Relaxed structures: AgZn2GaSe4

In AgZn2GaSe4, every Ga atom was replaced by Al, Sc or In. Each began in the structure of AgZn2GaSe4, and the atoms and the lattice relaxed within its symmetry.

AgZn2GaSe4 (Pm), relaxed in PBEsol (VASP):
{"group": "Pm", "cell": {"a": 6.687, "b": 3.991, "c": 7.056, "beta": 90.09}, "sites": [["Ag", "1a", 0.0126, 0, 0.9985], ["Ga", "1b", 0.5184, 0.5, 0.8195], ["Se", "1a", 0.3949, 0, 0.9972], ["Se", "1a", 0.8755, 0, 0.3355], ["Se", "1b", 0.3647, 0.5, 0.4987], ["Se", "1b", 0.87, 0.5, 0.8171], ["Zn", "1a", 0.5165, 0, 0.3405], ["Zn", "1b", 0.9828, 0.5, 0.4969]]}

AgZn2GaSe4 (Pm), relaxed in SG4 (VASP):
{"group": "Pm", "cell": {"a": 6.684, "b": 3.985, "c": 7.057, "beta": 90.12}, "sites": [["Ag", "1a", 0.0137, 0, 0.9981], ["Ga", "1b", 0.5181, 0.5, 0.8192], ["Se", "1a", 0.3959, 0, 0.9974], ["Se", "1a", 0.8756, 0, 0.3348], ["Se", "1b", 0.3641, 0.5, 0.4991], ["Se", "1b", 0.8694, 0.5, 0.8168], ["Zn", "1a", 0.5167, 0, 0.3414], ["Zn", "1b", 0.9819, 0.5, 0.497]]}

AgZn2GaSe4 (Pm), relaxed in vdW-DF-C09 (SIESTA):
{"group": "Pm", "cell": {"a": 6.781, "b": 4.018, "c": 7.134, "beta": 90.08}, "sites": [["Ag", "1a", 0.0171, 0, 0.9971], ["Ga", "1b", 0.5186, 0.5, 0.819], ["Se", "1a", 0.3975, 0, 0.9984], ["Se", "1a", 0.8749, 0, 0.3333], ["Se", "1b", 0.3623, 0.5, 0.4994], ["Se", "1b", 0.8684, 0.5, 0.8175], ["Zn", "1a", 0.517, 0, 0.3417], ["Zn", "1b", 0.9797, 0.5, 0.4974]]}

AgZn2AlSe4 (Pm), relaxed in vdW-DF-C09 (SIESTA):
{"group": "Pm", "cell": {"a": 6.792, "b": 3.991, "c": 7.103, "beta": 90.17}, "sites": [["Ag", "1a", 0.0235, 0, 0.9904], ["Al", "1b", 0.5157, 0.5, 0.821], ["Se", "1a", 0.4029, 0, 0.9995], ["Se", "1a", 0.876, 0, 0.3275], ["Se", "1b", 0.3606, 0.5, 0.5044], ["Se", "1b", 0.8608, 0.5, 0.8159], ["Zn", "1a", 0.5199, 0, 0.3479], ["Zn", "1b", 0.976, 0.5, 0.4973]]}

AgZn2ScSe4 (Pm), relaxed in vdW-DF-C09 (SIESTA):
{"group": "Pm", "cell": {"a": 6.588, "b": 4.064, "c": 7.43, "beta": 92.01}, "sites": [["Ag", "1a", 0.0185, 0, 0.0318], ["Sc", "1b", 0.4846, 0.5, 0.1615], ["Se", "1a", 0.4051, 0, 0.9605], ["Se", "1a", 0.8906, 0, 0.6846], ["Se", "1b", 0.3666, 0.5, 0.4953], ["Se", "1b", 0.8624, 0.5, 0.205], ["Zn", "1a", 0.5261, 0, 0.6363], ["Zn", "1b", 0.9816, 0.5, 0.5212]]}

AgZn2InSe4 (Pm), relaxed in PBEsol (VASP):
{"group": "Pm", "cell": {"a": 6.749, "b": 4.085, "c": 7.204, "beta": 90.01}, "sites": [["Ag", "1a", 0.9955, 0, 0.0078], ["In", "1b", 0.5208, 0.5, 0.8195], ["Se", "1a", 0.3826, 0, 0.0112], ["Se", "1a", 0.873, 0, 0.3422], ["Se", "1b", 0.3644, 0.5, 0.4808], ["Se", "1b", 0.8967, 0.5, 0.814], ["Zn", "1a", 0.516, 0, 0.3363], ["Zn", "1b", 0.9865, 0.5, 0.492]]}

AgZn2InSe4 (Pm), relaxed in SG4 (VASP):
{"group": "Pm", "cell": {"a": 6.738, "b": 4.083, "c": 7.208, "beta": 90.05}, "sites": [["Ag", "1a", 0.9944, 0, 0.0086], ["In", "1b", 0.5212, 0.5, 0.8191], ["Se", "1a", 0.3829, 0, 0.0109], ["Se", "1a", 0.873, 0, 0.3427], ["Se", "1b", 0.3644, 0.5, 0.4806], ["Se", "1b", 0.8974, 0.5, 0.8138], ["Zn", "1a", 0.5158, 0, 0.3362], ["Zn", "1b", 0.9864, 0.5, 0.492]]}

AgZn2InSe4 (Pm), relaxed in r2SCAN (GPAW):
{"group": "Pm", "cell": {"a": 6.793, "b": 4.096, "c": 7.268, "beta": 90.15}, "sites": [["Ag", "1a", 0.997, 0, 0.011], ["In", "1b", 0.5213, 0.5, 0.8178], ["Se", "1a", 0.3884, 0, 0.0096], ["Se", "1a", 0.8704, 0, 0.3449], ["Se", "1b", 0.3641, 0.5, 0.4814], ["Se", "1b", 0.8939, 0.5, 0.8105], ["Zn", "1a", 0.5157, 0, 0.3364], ["Zn", "1b", 0.9846, 0.5, 0.4922]]}

AgZn2InSe4 (Pm), relaxed in vdW-DF-C09 (SIESTA):
{"group": "Pm", "cell": {"a": 6.815, "b": 4.115, "c": 7.292, "beta": 90.15}, "sites": [["Ag", "1a", 0.9958, 0, 0.0114], ["In", "1b", 0.5233, 0.5, 0.8177], ["Se", "1a", 0.384, 0, 0.0086], ["Se", "1a", 0.8714, 0, 0.3437], ["Se", "1b", 0.3632, 0.5, 0.4806], ["Se", "1b", 0.8984, 0.5, 0.8145], ["Zn", "1a", 0.5144, 0, 0.3348], ["Zn", "1b", 0.985, 0.5, 0.4925]]}

AgZn2InSe4 (Pm), held on the lattice of AgZn2GaSe4, relaxed in PBEsol (VASP):
{"group": "Pm", "cell": {"a": 6.687, "b": 3.991, "c": 7.056, "beta": 90.09}, "sites": [["Ag", "1a", 0.9999, 0, 0.0122], ["In", "1b", 0.5226, 0.5, 0.8163], ["Se", "1a", 0.382, 0, 0.0104], ["Se", "1a", 0.8694, 0, 0.3441], ["Se", "1b", 0.3609, 0.5, 0.4781], ["Se", "1b", 0.8977, 0.5, 0.8156], ["Zn", "1a", 0.5145, 0, 0.3348], ["Zn", "1b", 0.9885, 0.5, 0.4924]]}

AgZn2InSe4 (Pm), held on the lattice of AgZn2GaSe4, relaxed in vdW-DF-C09 (SIESTA):
{"group": "Pm", "cell": {"a": 6.781, "b": 4.018, "c": 7.134, "beta": 90.07}, "sites": [["Ag", "1a", 0.0036, 0, 0.0157], ["In", "1b", 0.5255, 0.5, 0.8128], ["Se", "1a", 0.3847, 0, 0.007], ["Se", "1a", 0.8665, 0, 0.3454], ["Se", "1b", 0.358, 0.5, 0.4778], ["Se", "1b", 0.8982, 0.5, 0.8176], ["Zn", "1a", 0.5131, 0, 0.3334], ["Zn", "1b", 0.986, 0.5, 0.4941]]}
